CoRh2Se4 (Fd-3m)

CoRh2Se4 was derived from CoRh2S4 (Fd-3m) by replacing S by Se.

r2SCAN: meta-GGA DFT (our DFT code), gave the structure
HSE06: hybrid DFT (our DFT code), at the r2SCAN geometry
PBEsol: plane-wave DFT (our DFT code), relaxed for itself
SevenNet-0: machine-learned potential, relaxed for itself

Computing times, on virtual CPUs of a shared Intel Xeon server
Method | k-points | One run
r2SCAN (our DFT code) | 6×6×6 | 3.3 min on 2 CPUs
r2SCAN (VASP) | 6×6×6 | not given
PBEsol (our DFT code) | 6×6×6 | 2 min on 1 CPU
r2SCAN (our DFT code, second run) | 6×6×6 | 4.2 min on 1 CPU
HSE06 (our DFT code) | 6×6×6 | 9 min on 16 CPUs
HSE03 (our DFT code) | 6×6×6 | 8.9 min on 16 CPUs
SevenNet-0 | n/a | under 1 s on 1 CPU
PBEsol+DMFT (w2dynamics) | 6×6×6 | not given
One run is the wall time to compute the 14-atom cell from scratch, at fixed geometry with those k-points, plus any analysis of its bands, orbitals and charges, which differs between methods. DMFT's k-points and times are for primitive cells, which can have fewer atoms, and one run covers its bands and all the iterations of its loop.

The properties listed below are for a state with no moment on Co. HSE06 tends to make a metal's bands too wide and its moments too large, so a GGA is often nearer to measurement. The density of states is a broadened average over interpolated bands, and can be 20% or more from the value at the Fermi level itself.

The crystal is cubic (Fd-3m). Its primitive cell in POSCAR format:
CoRh2Se4
1.0
0 5.0548 5.0548
5.0548 0 5.0548
5.0548 5.0548 0
Se Co Rh
8 2 4
Direct
0.8782 0.8782 0.8782
0.3718 0.3718 0.3718
0.8847 0.3718 0.3718
0.3653 0.8782 0.8782
0.8782 0.8782 0.3653
0.3718 0.3718 0.8847
0.3718 0.8847 0.3718
0.8782 0.3653 0.8782
0.75 0.75 0.75
0.5 0.5 0.5
0.125 0.125 0.125
0.625 0.125 0.125
0.125 0.125 0.625
0.125 0.625 0.125

At 0 K, PBEsol finds no imaginary vibration at the zone centre.

Property | r2SCAN | HSE06 | PBEsol | SevenNet-0
Formation energy (eV/atom) | −0.398 | n/a | −0.382 | −0.344
Volume per atom (Å³) | 18.45 | n/a | 17.95 | 19.33
Bulk modulus (GPa) | n/a | n/a | 131 | 85
Density of states within 0.4 eV of E_F (states/eV per atom) | 0.62 | 0.52 | 0.58 | n/a
Shear modulus (GPa) | n/a | n/a | 37 | 17
Debye temperature from elasticity (K) | n/a | n/a | 281 | 195

It has no band gap in r2SCAN, and the states at the Fermi level are mainly Co d and Rh d. It has none in HSE06 or HSE03 either. Dynamical mean-field theory (PBEsol+DMFT in w2dynamics; U = 7.3 eV and J = 0.88 eV on Co d; U = 4.5 eV and J = 0.67 eV on Rh d; a static U of 3 eV on Se p) describes the paramagnet at 600 K. Such results depend on U and J, and some true Mott insulators stay metals. The paramagnet is a Fermi liquid. It has a mass enhancement of 1.5 and no large unscreened d moment.